Relaxed structures: NaV2O5

In NaV2O5, every V atom was replaced by Nb or Ta. Each began in the structure of NaV2O5, and the atoms and the lattice relaxed within its symmetry.

NaV2O5 (Pmmn), spin-polarized, unstable to distortion according to a learned potential, relaxed in r2SCAN:
{"group": "Pmmn", "origin": 2, "cell": {"a": 3.588, "b": 11.267, "c": 4.819}, "sites": [["Na", "2a", 0.25, 0.25, 0.6374], ["O", "2b", 0.25, 0.75, 0.0208], ["O", "4e", 0.25, 0.0715, 0.9862], ["O", "4e", 0.25, 0.616, 0.5609], ["V", "4e", 0.25, 0.5992, 0.8925]]}

NaTa2O5 (Cmmm), unstable to distortion according to a learned potential, relaxed in PBEsol:
{"group": "Cmmm", "cell": {"a": 4.058, "b": 12.238, "c": 3.901}, "sites": [["Na", "2d", 0, 0, 0.5], ["O", "2b", 0, 0.5, 0], ["O", "4i", 0, 0.1639, 0], ["O", "4j", 0, 0.3435, 0.5], ["Ta", "4i", 0, 0.3408, 0]]}

NaTa2O5 (Pmmn), held on the lattice of NaV2O5, relaxed in r2SCAN:
{"group": "Pmmn", "origin": 2, "cell": {"a": 3.588, "b": 11.266, "c": 4.815}, "sites": [["Na", "2a", 0.25, 0.25, 0.7348], ["O", "2b", 0.25, 0.75, 0.8789], ["O", "4e", 0.25, 0.0782, 0.0302], ["O", "4e", 0.25, 0.5989, 0.423], ["Ta", "4e", 0.25, 0.5843, 0.7974]]}

NaTa2O5 (Pmmn), held on the lattice of NaV2O5, relaxed in PBEsol:
{"group": "Pmmn", "origin": 2, "cell": {"a": 3.577, "b": 11.258, "c": 4.87}, "sites": [["Na", "2a", 0.25, 0.25, 0.7336], ["O", "2b", 0.25, 0.75, 0.8638], ["O", "4e", 0.25, 0.0787, 0.031], ["O", "4e", 0.25, 0.5959, 0.4207], ["Ta", "4e", 0.25, 0.5827, 0.7932]]}
